Relaxed structures: ScAlGe

One point defect at a time was put into ScAlGe: Al vacancy; Al-on-Ge antisite; Sc interstitial. The perfect cell has 24 atoms. Its lattice was held, and the atoms relaxed.

ScAlGe (P4/nmm), relaxed in PBEsol:
{"group": "P4/nmm", "origin": 2, "cell": {"a": 3.854, "c": 7.127}, "sites": [["Al", "2a", 0.25, 0.75, 0], ["Ge", "2c", 0.25, 0.25, 0.7183], ["Sc", "2c", 0.25, 0.25, 0.3349]]}

ScAlGe (P4/nmm), relaxed in r2SCAN+SOC:
{"group": "P4/nmm", "origin": 2, "cell": {"a": 3.876, "c": 7.153}, "sites": [["Al", "2a", 0.25, 0.75, 0], ["Ge", "2c", 0.25, 0.25, 0.722], ["Sc", "2c", 0.25, 0.25, 0.3365]]}

A neutral Al vacancy in ScAlGe (P4/nmm), 24-atom cell, relaxed in r2SCAN:
{"group": "I-4m2", "cell": {"a": 7.752, "c": 14.321}, "sites": [["Al", "2b", 0, 0, 0.5], ["Al", "4f", 0, 0.5, 0.001], ["Al", "8g", 0.2395, 0.2395, 0], ["Ge", "8i", 0, 0.2424, 0.1311], ["Ge", "8i", 0, 0.2467, 0.6343], ["Sc", "8i", 0, 0.2522, 0.8277], ["Sc", "8i", 0, 0.2563, 0.3281]]}

A neutral Al vacancy in ScAlGe (P4/nmm), 24-atom cell, relaxed in PBEsol:
{"group": "I-4m2", "cell": {"a": 7.709, "c": 14.255}, "sites": [["Al", "2b", 0, 0, 0.5], ["Al", "4f", 0, 0.5, 0.0012], ["Al", "8g", 0.2348, 0.2348, 0], ["Ge", "8i", 0, 0.241, 0.134], ["Ge", "8i", 0, 0.2462, 0.6342], ["Sc", "8i", 0, 0.2536, 0.8269], ["Sc", "8i", 0, 0.2566, 0.3285]]}

A neutral Al vacancy in ScAlGe (P4/nmm), 24-atom cell, relaxed in r2SCAN+SOC:
{"group": "I-4m2", "cell": {"a": 7.752, "c": 14.307}, "sites": [["Al", "2b", 0, 0, 0.5], ["Al", "4f", 0, 0.5, 0.001], ["Al", "8g", 0.2394, 0.2394, 0], ["Ge", "8i", 0, 0.2423, 0.1311], ["Ge", "8i", 0, 0.2467, 0.6342], ["Sc", "8i", 0, 0.2522, 0.8277], ["Sc", "8i", 0, 0.2564, 0.328]]}

A neutral Al-on-Ge antisite in ScAlGe (P4/nmm), 24-atom cell, relaxed in r2SCAN:
{"group": "I4mm", "cell": {"a": 7.752, "c": 14.321}, "sites": [["Al", "2a", 0, 0, 0.3741], ["Al", "8d", 0, 0.2487, 0.0001], ["Al", "8d", 0, 0.2546, 0.4992], ["Ge", "2a", 0, 0, 0.861], ["Ge", "4b", 0, 0.5, 0.3586], ["Ge", "8c", 0.2498, 0.2498, 0.1385], ["Sc", "2a", 0, 0, 0.1715], ["Sc", "2a", 0, 0, 0.6673], ["Sc", "4b", 0, 0.5, 0.1664], ["Sc", "8c", 0.2467, 0.2467, 0.8313]]}

A neutral Al-on-Ge antisite in ScAlGe (P4/nmm), 24-atom cell, relaxed in PBEsol:
{"group": "I4mm", "cell": {"a": 7.709, "c": 14.255}, "sites": [["Al", "2a", 0, 0, 0.3721], ["Al", "8d", 0, 0.2485, 0.0001], ["Al", "8d", 0, 0.2549, 0.4995], ["Ge", "2a", 0, 0, 0.8586], ["Ge", "4b", 0, 0.5, 0.3562], ["Ge", "8c", 0.2499, 0.2499, 0.1405], ["Sc", "2a", 0, 0, 0.1709], ["Sc", "2a", 0, 0, 0.6666], ["Sc", "4b", 0, 0.5, 0.1654], ["Sc", "8c", 0.2462, 0.2462, 0.8321]]}

A neutral Al-on-Ge antisite in ScAlGe (P4/nmm), 24-atom cell, relaxed in r2SCAN+SOC:
{"group": "I4mm", "cell": {"a": 7.752, "c": 14.307}, "sites": [["Al", "2a", 0, 0, 0.374], ["Al", "8d", 0, 0.2487, 0.0001], ["Al", "8d", 0, 0.2545, 0.4992], ["Ge", "2a", 0, 0, 0.861], ["Ge", "4b", 0, 0.5, 0.3588], ["Ge", "8c", 0.2498, 0.2498, 0.1384], ["Sc", "2a", 0, 0, 0.1716], ["Sc", "2a", 0, 0, 0.6673], ["Sc", "4b", 0, 0.5, 0.1665], ["Sc", "8c", 0.2468, 0.2468, 0.8312]]}

A neutral Sc interstitial in ScAlGe (P4/nmm), 24-atom cell, relaxed in r2SCAN:
{"group": "I-4m2", "cell": {"a": 7.752, "c": 14.321}, "sites": [["Al", "2a", 0, 0, 0], ["Al", "2b", 0, 0, 0.5], ["Al", "4f", 0, 0.5, 0.003], ["Al", "8g", 0.25, 0.25, 0.5], ["Ge", "8i", 0, 0.2432, 0.3621], ["Ge", "8i", 0, 0.2629, 0.8594], ["Sc", "2c", 0, 0.5, 0.25], ["Sc", "8i", 0, 0.2151, 0.1599], ["Sc", "8i", 0, 0.2494, 0.6666]]}

A neutral Sc interstitial in ScAlGe (P4/nmm), 24-atom cell, relaxed in PBEsol:
{"group": "I-4m2", "cell": {"a": 7.709, "c": 14.255}, "sites": [["Al", "2a", 0, 0, 0], ["Al", "2b", 0, 0, 0.5], ["Al", "4f", 0, 0.5, 0.003], ["Al", "8g", 0.2498, 0.2498, 0], ["Ge", "8i", 0, 0.2424, 0.3614], ["Ge", "8i", 0, 0.2635, 0.8584], ["Sc", "2c", 0, 0.5, 0.25], ["Sc", "8i", 0, 0.2148, 0.1602], ["Sc", "8i", 0, 0.2494, 0.6665]]}

A neutral Sc interstitial in ScAlGe (P4/nmm), 24-atom cell, relaxed in r2SCAN+SOC:
{"group": "I-4m2", "cell": {"a": 7.752, "c": 14.307}, "sites": [["Al", "2a", 0, 0, 0], ["Al", "2b", 0, 0, 0.5], ["Al", "4f", 0, 0.5, 0.003], ["Al", "8g", 0.2499, 0.2499, 0], ["Ge", "8i", 0, 0.2429, 0.3621], ["Ge", "8i", 0, 0.2628, 0.8592], ["Sc", "2c", 0, 0.5, 0.25], ["Sc", "8i", 0, 0.2152, 0.16], ["Sc", "8i", 0, 0.2496, 0.6665]]}
